Relaxed structures: Cu3AsS2Se2

In Cu3AsS2Se2, one As atom in 4 was replaced by P, Ge or Sn. All runs used one cell of 32 atoms, in which the atoms and the lattice relaxed.

Cu3AsS2Se2 (Fmm2), relaxed in r2SCAN+D3(BJ):
{"group": "Fmm2", "cell": {"a": 7.53, "b": 7.658, "c": 10.728}, "sites": [["As", "4a", 0, 0, 0.5085], ["Cu", "4a", 0, 0, 0.9974], ["Cu", "8b", 0.25, 0.25, 0.2737], ["S", "8d", 0.2462, 0, 0.3825], ["Se", "8c", 0, 0.2449, 0.1375]]}

P substituting for As in Cu3AsS2Se2 (Fmm2), 1 in 4, relaxed in r2SCAN:
{"group": "Imm2", "cell": {"a": 7.68, "b": 15.108, "c": 10.731}, "sites": [["As", "2b", 0, 0.5, 0.9929], ["As", "4d", 0, 0.2487, 0.4915], ["Cu", "2a", 0, 0, 0.5035], ["Cu", "2b", 0, 0.5, 0.5042], ["Cu", "4d", 0, 0.2512, 0.0007], ["Cu", "8e", 0.2484, 0.1229, 0.2228], ["Cu", "8e", 0.2487, 0.1252, 0.7297], ["P", "2a", 0, 0, 0.9926], ["S", "4d", 0, 0.1155, 0.1075], ["S", "4d", 0, 0.1265, 0.6187], ["S", "4d", 0, 0.3722, 0.6163], ["S", "4d", 0, 0.3777, 0.121], ["Se", "4c", 0.2414, 0, 0.8707], ["Se", "4c", 0.2449, 0, 0.3631], ["Se", "8e", 0.2466, 0.2522, 0.8614]]}

P substituting for As in Cu3AsS2Se2 (Fmm2), 1 in 4, relaxed in PBEsol:
{"group": "Imm2", "cell": {"a": 7.627, "b": 14.993, "c": 10.668}, "sites": [["As", "2b", 0, 0.5, 0.9928], ["As", "4d", 0, 0.2487, 0.4915], ["Cu", "2a", 0, 0, 0.504], ["Cu", "2b", 0, 0.5, 0.5031], ["Cu", "4d", 0, 0.251, 0.0016], ["Cu", "8e", 0.2478, 0.1228, 0.2224], ["Cu", "8e", 0.2487, 0.1252, 0.7299], ["P", "2a", 0, 0, 0.9922], ["S", "4d", 0, 0.1176, 0.1084], ["S", "4d", 0, 0.1245, 0.6205], ["S", "4d", 0, 0.3744, 0.6176], ["S", "4d", 0, 0.3753, 0.123], ["Se", "4c", 0.2403, 0, 0.3616], ["Se", "4c", 0.2449, 0, 0.869], ["Se", "8e", 0.2426, 0.2526, 0.86]]}

P substituting for As in Cu3AsS2Se2 (Fmm2), 1 in 4, relaxed in r2SCAN+D3(BJ):
{"group": "Imm2", "cell": {"a": 7.636, "b": 15.005, "c": 10.664}, "sites": [["As", "2b", 0, 0.5, 0.9927], ["As", "4d", 0, 0.2487, 0.4913], ["Cu", "2a", 0, 0, 0.5035], ["Cu", "2b", 0, 0.5, 0.5038], ["Cu", "4d", 0, 0.251, 0.0014], ["Cu", "8e", 0.2482, 0.1231, 0.2227], ["Cu", "8e", 0.2488, 0.125, 0.7297], ["P", "2a", 0, 0, 0.9924], ["S", "4d", 0, 0.1157, 0.1076], ["S", "4d", 0, 0.1266, 0.6188], ["S", "4d", 0, 0.3721, 0.6163], ["S", "4d", 0, 0.3776, 0.1212], ["Se", "4c", 0.242, 0, 0.8705], ["Se", "4c", 0.2447, 0, 0.363], ["Se", "8e", 0.246, 0.2521, 0.8615]]}

Ge substituting for As in Cu3AsS2Se2 (Fmm2), 1 in 4, relaxed in r2SCAN:
{"group": "Imm2", "cell": {"a": 7.69, "b": 15.132, "c": 10.795}, "sites": [["As", "2b", 0, 0.5, 0.993], ["As", "4d", 0, 0.25, 0.4917], ["Cu", "2a", 0, 0, 0.5027], ["Cu", "2b", 0, 0.5, 0.5039], ["Cu", "4d", 0, 0.2495, 0.0012], ["Cu", "8e", 0.2498, 0.1245, 0.226], ["Cu", "8e", 0.25, 0.1246, 0.7275], ["Ge", "2a", 0, 0, 0.9907], ["S", "4d", 0, 0.1217, 0.1149], ["S", "4d", 0, 0.1267, 0.6185], ["S", "4d", 0, 0.3734, 0.6182], ["S", "4d", 0, 0.3763, 0.1166], ["Se", "4c", 0.2449, 0, 0.3623], ["Se", "4c", 0.2467, 0.5, 0.3645], ["Se", "8e", 0.2452, 0.2502, 0.862]]}

Ge substituting for As in Cu3AsS2Se2 (Fmm2), 1 in 4, relaxed in PBEsol:
{"group": "Imm2", "cell": {"a": 7.638, "b": 15.025, "c": 10.725}, "sites": [["As", "2b", 0, 0.5, 0.9929], ["As", "4d", 0, 0.25, 0.4919], ["Cu", "2a", 0, 0, 0.5027], ["Cu", "2b", 0, 0.5, 0.5036], ["Cu", "4d", 0, 0.2497, 0.0013], ["Cu", "8e", 0.2496, 0.1247, 0.226], ["Cu", "8e", 0.2499, 0.3754, 0.2271], ["Ge", "2a", 0, 0, 0.9908], ["S", "4d", 0, 0.1235, 0.1161], ["S", "4d", 0, 0.1246, 0.62], ["S", "4d", 0, 0.3742, 0.1184], ["S", "4d", 0, 0.3755, 0.6197], ["Se", "4c", 0.241, 0, 0.3608], ["Se", "4c", 0.2437, 0.5, 0.3633], ["Se", "8e", 0.2415, 0.2501, 0.8606]]}

Ge substituting for As in Cu3AsS2Se2 (Fmm2), 1 in 4, relaxed in r2SCAN+D3(BJ):
{"group": "Imm2", "cell": {"a": 7.645, "b": 15.03, "c": 10.728}, "sites": [["As", "2b", 0, 0.5, 0.9928], ["As", "4d", 0, 0.25, 0.4916], ["Cu", "2a", 0, 0, 0.5027], ["Cu", "2b", 0, 0.5, 0.5038], ["Cu", "4d", 0, 0.2495, 0.0013], ["Cu", "8e", 0.2498, 0.1247, 0.2261], ["Cu", "8e", 0.2499, 0.3755, 0.2273], ["Ge", "2a", 0, 0, 0.9906], ["S", "4d", 0, 0.1219, 0.1152], ["S", "4d", 0, 0.1268, 0.6185], ["S", "4d", 0, 0.3734, 0.6183], ["S", "4d", 0, 0.3763, 0.1166], ["Se", "4c", 0.2446, 0, 0.3622], ["Se", "4c", 0.2462, 0.5, 0.3644], ["Se", "8e", 0.2447, 0.2501, 0.862]]}

Sn substituting for As in Cu3AsS2Se2 (Fmm2), 1 in 4, relaxed in r2SCAN:
{"group": "Imm2", "cell": {"a": 7.724, "b": 15.22, "c": 10.865}, "sites": [["As", "2b", 0, 0.5, 0.9915], ["As", "4d", 0, 0.2512, 0.492], ["Cu", "2a", 0, 0, 0.5022], ["Cu", "2b", 0, 0.5, 0.5056], ["Cu", "4d", 0, 0.25, 0.0006], ["Cu", "8e", 0.2464, 0.3737, 0.7308], ["Cu", "8e", 0.2489, 0.3746, 0.223], ["S", "4d", 0, 0.1272, 0.6171], ["S", "4d", 0, 0.1294, 0.125], ["S", "4d", 0, 0.3743, 0.6197], ["S", "4d", 0, 0.3763, 0.1123], ["Se", "4c", 0.2332, 0.5, 0.3559], ["Se", "4c", 0.2449, 0, 0.3621], ["Se", "8e", 0.2443, 0.2475, 0.8631], ["Sn", "2a", 0, 0, 0.9912]]}

Sn substituting for As in Cu3AsS2Se2 (Fmm2), 1 in 4, relaxed in PBEsol:
{"group": "Imm2", "cell": {"a": 7.67, "b": 15.122, "c": 10.788}, "sites": [["As", "2b", 0, 0.5, 0.9909], ["As", "4d", 0, 0.2512, 0.4924], ["Cu", "2a", 0, 0, 0.5027], ["Cu", "2b", 0, 0.5, 0.5055], ["Cu", "4d", 0, 0.2501, 0.0002], ["Cu", "8e", 0.247, 0.3737, 0.7308], ["Cu", "8e", 0.2487, 0.3747, 0.2229], ["S", "4d", 0, 0.1247, 0.6188], ["S", "4d", 0, 0.1312, 0.1259], ["S", "4d", 0, 0.3742, 0.114], ["S", "4d", 0, 0.3764, 0.6214], ["Se", "4c", 0.2301, 0.5, 0.3549], ["Se", "4c", 0.24, 0, 0.3606], ["Se", "8e", 0.2409, 0.2474, 0.8614], ["Sn", "2a", 0, 0, 0.9917]]}

Sn substituting for As in Cu3AsS2Se2 (Fmm2), 1 in 4, relaxed in r2SCAN+D3(BJ):
{"group": "Imm2", "cell": {"a": 7.679, "b": 15.117, "c": 10.797}, "sites": [["As", "2b", 0, 0.5, 0.9912], ["As", "4d", 0, 0.2513, 0.4919], ["Cu", "2a", 0, 0, 0.5023], ["Cu", "2b", 0, 0.5, 0.5058], ["Cu", "4d", 0, 0.2498, 0.0007], ["Cu", "8e", 0.2463, 0.3735, 0.731], ["Cu", "8e", 0.2487, 0.3746, 0.2227], ["S", "4d", 0, 0.1272, 0.6171], ["S", "4d", 0, 0.1296, 0.1255], ["S", "4d", 0, 0.3742, 0.6198], ["S", "4d", 0, 0.3762, 0.1122], ["Se", "4c", 0.2326, 0.5, 0.3558], ["Se", "4c", 0.2446, 0, 0.3621], ["Se", "8e", 0.244, 0.2473, 0.8631], ["Sn", "2a", 0, 0, 0.9911]]}
